Relaxed structures: Fe3Si

In Fe3Si, one Fe atom in 24 (next to 4 Fe and 4 Si) was replaced by Ti or W. All runs used one cell of 32 atoms, in which the atoms and the lattice relaxed.

Ti substituting for Fe (next to 4 Fe and 4 Si) in Fe3Si (Fm-3m), 1 in 24, spin-polarized, relaxed in r2SCAN (doubtful):
{"group": "F-43m", "cell": {"a": 11.316}, "sites": [["Fe", "4b", 0, 0, 0.5], ["Fe", "4c", 0.25, 0.25, 0.25], ["Fe", "4d", 0.25, 0.25, 0.75], ["Fe", "16e", 0.1247, 0.1247, 0.6247], ["Fe", "16e", 0.1271, 0.1271, 0.1271], ["Fe", "24f", 0, 0, 0.2484], ["Fe", "24g", 0.0026, 0.25, 0.25], ["Si", "16e", 0.123, 0.123, 0.377], ["Si", "16e", 0.1322, 0.1322, 0.8678], ["Ti", "4a", 0, 0, 0]]}

Ti substituting for Fe (next to 4 Fe and 4 Si) in Fe3Si (Fm-3m), 1 in 24, spin-polarized, relaxed in PBEsol:
{"group": "F-43m", "cell": {"a": 11.115}, "sites": [["Fe", "4b", 0, 0, 0.5], ["Fe", "4c", 0.25, 0.25, 0.25], ["Fe", "4d", 0.25, 0.25, 0.75], ["Fe", "16e", 0.124, 0.124, 0.624], ["Fe", "16e", 0.1272, 0.1272, 0.1272], ["Fe", "24f", 0, 0, 0.2474], ["Fe", "24g", 0.0009, 0.25, 0.25], ["Si", "16e", 0.1244, 0.1244, 0.3756], ["Si", "16e", 0.1309, 0.1309, 0.8691], ["Ti", "4a", 0, 0, 0]]}

W substituting for Fe (next to 4 Fe and 4 Si) in Fe3Si (Fm-3m), 1 in 24, spin-polarized, relaxed in r2SCAN:
{"group": "F-43m", "cell": {"a": 11.313}, "sites": [["Fe", "4b", 0, 0, 0.5], ["Fe", "4c", 0.25, 0.25, 0.25], ["Fe", "4d", 0.25, 0.25, 0.75], ["Fe", "16e", 0.125, 0.125, 0.625], ["Fe", "16e", 0.128, 0.128, 0.128], ["Fe", "24f", 0, 0, 0.2491], ["Fe", "24g", 0.0024, 0.25, 0.25], ["Si", "16e", 0.1237, 0.1237, 0.3763], ["Si", "16e", 0.131, 0.131, 0.869], ["W", "4a", 0, 0, 0]]}

W substituting for Fe (next to 4 Fe and 4 Si) in Fe3Si (Fm-3m), 1 in 24, spin-polarized, relaxed in PBEsol:
{"group": "F-43m", "cell": {"a": 11.122}, "sites": [["Fe", "4b", 0, 0, 0.5], ["Fe", "4c", 0.25, 0.25, 0.25], ["Fe", "4d", 0.25, 0.25, 0.75], ["Fe", "16e", 0.124, 0.124, 0.624], ["Fe", "16e", 0.1278, 0.1278, 0.1278], ["Fe", "24f", 0, 0, 0.2489], ["Fe", "24g", 0.001, 0.25, 0.25], ["Si", "16e", 0.1247, 0.1247, 0.3753], ["Si", "16e", 0.131, 0.131, 0.869], ["W", "4a", 0, 0, 0]]}
